Tetragonal HgGeBiSb from first principles

This crystal was derived from HgGeSb2 (I-42d) by making a 2 + 2 superlattice of Sb and Bi (001) planes (on the ordered crystal's own axes).

We optimised the atoms and lattice with plane-wave r2SCAN in VASP, keeping the symmetry. For comparison we relaxed it with the machine-learned potential SevenNet-l3i5.

Computing times, on virtual CPUs of a shared Intel Xeon server
Method | k-points | One run
r2SCAN (VASP) | 4×4×2 | not given
r2SCAN (GPAW) | 4×4×2 | 16 min on 8 CPUs
OFR2 (VASP) | 4×4×2 | not given
TPSS (VASP) | 4×4×2 | not given
HSE06 (VASP) | 2×2×1 | not given
SevenNet-l3i5 | n/a | under 1 s on 1 CPU
One run is the wall time to compute the 16-atom cell from scratch, at fixed geometry with those k-points, plus any analysis of its bands, orbitals and charges, which differs between methods.

Property | r2SCAN | SevenNet-l3i5
Formation energy (eV/atom) | 0.139 | 0.127
Volume per atom (Å³) | 33.23 | 34.76

It has no band gap in r2SCAN.

At 0 K, SevenNet-l3i5 finds a vibration that is very soft or unstable. In r2SCAN it is unstable against its elements.

The crystal is tetragonal (P-4). Its primitive cell in fractional coordinates:
a, b, c = 6.484, 6.484, 12.645 Å; α, β, γ = 90°, 90°, 90°
Ge 0 0.5 0.7485
Ge 0.5 0 0.2515
Ge 0.5 0.5 0
Ge 0 0 0.5
Bi 0.7555 0.7615 0.6297
Bi 0.2385 0.7555 0.3703
Bi 0.2445 0.2385 0.6297
Bi 0.7615 0.2445 0.3703
Sb 0.2778 0.2404 0.1204
Sb 0.7596 0.2778 0.8796
Sb 0.7222 0.7596 0.1204
Sb 0.2404 0.7222 0.8796
Hg 0.5 0 0.7771
Hg 0 0.5 0.2229
Hg 0 0 0
Hg 0.5 0.5 0.5